Computed properties of Na2CdBr4 (Cmmm)

The starting structure is a calculated one, made by putting other elements into a structure from the Materials Project or the Crystallography Open Database and relaxing it with the learned potential PET-OMat.

How was it computed?
We optimised the atoms and lattice with plane-wave r2SCAN in our DFT code, keeping the symmetry. We then ran the hybrid HSE06 (our DFT code) on the result. For comparison we relaxed it with PBEsol (VASP).

Computing times, on virtual CPUs of a shared AMD EPYC server
Method | k-points | One run
r2SCAN (our DFT code) | 4×4×6 | 33 s on 1 CPU
PBEsol (VASP) | 4×4×6 | not given
r2SCAN+D4 (our DFT code) | 4×4×6 | 19 s on 1 CPU
TASK (VASP) | 4×4×6 | not given
HSE06 (our DFT code) | 2×2×4 | 34 s on 1 CPU
r2SCANh (our DFT code) | 2×2×4 | 47 s on 1 CPU
HSE06+BSE (VASP) | 5×5×8 | not given
One run is the wall time to compute the 7-atom cell from scratch, at fixed geometry with those k-points, plus any analysis of its bands, orbitals and charges, which differs between methods. The time of a method with +BSE in its name includes its semilocal bands and screening, but not the run whose gap it borrows.

The formation energy's elemental references include the Br2 molecule.

What does the calculation predict?
Property | r2SCAN | HSE06 | PBEsol
Band gap (eV) | 3.79 | 4.37 | 3.13
Formation energy (eV/atom) | −1.594 | n/a | −1.386
Volume per atom (Å³) | 29.33 | n/a | 28.96
Mean static permittivity | 6.1 | n/a | 6.4
Bulk modulus (GPa) | n/a | n/a | 15
Harmonic-mean electron mass (m_e) | 0.395 | n/a | 0.355

In r2SCAN the gap is nearly direct; the valence edge is mainly Br p; the conduction edge is mainly Cd s and Na s. TASK in the program VASP disagrees on the harmonic-mean electron mass, giving 0.599 m_e. Local-orbital PBEsol+D3(BJ) in the program SIESTA disagrees on the volume per atom, giving 26.23 Å³. Excitons were added by the Bethe-Salpeter equation (HSE06+BSE, in VASP), on r2SCAN bands moved rigidly to the gap of HSE06. In tests, such excitons' binding energies lay 10 to 90% above those of published calculations. The ions are held still. In a polar crystal their screening weakens the real binding, at times severalfold if it is well under 1 eV. The equation's k-mesh and limited bands can put its refractive index 5% off, or 10% near the absorption edge. HSE06's gap is often 1 to 3 eV too narrow in a wide-gap crystal, and about 1 eV in a thin film, which puts the excitons too low by as much, and an index up to 15% too high. In HSE06+BSE, the lowest direct exciton's binding energy is 0.97 eV, the lowest bright exciton's energy is 3.77 eV and the mean refractive index at 589 nm is 1.95. The binding energy counts from the smallest direct gap, and that exciton is dark or weak.

What is known of its stability?
At 0 K, r2SCAN finds no imaginary vibration at the zone centre.

Where are the atoms?
The crystal is orthorhombic (Cmmm). Its primitive cell in POSCAR format:
Na2CdBr4
1.0
4.2264 -5.9203 0
4.2264 5.9203 0
0 0 4.1028
Na Br Cd
2 4 1
Direct
0 0.5 0
0.5 0 0
0.2718 0.2718 0
0.7282 0.7282 0
0.7357 0.2643 0.5
0.2643 0.7357 0.5
0.5 0.5 0.5

Na has 6 Br at 2.95 to 2.97 Å; Cd has 6 Br at 2.79 to 2.82 Å.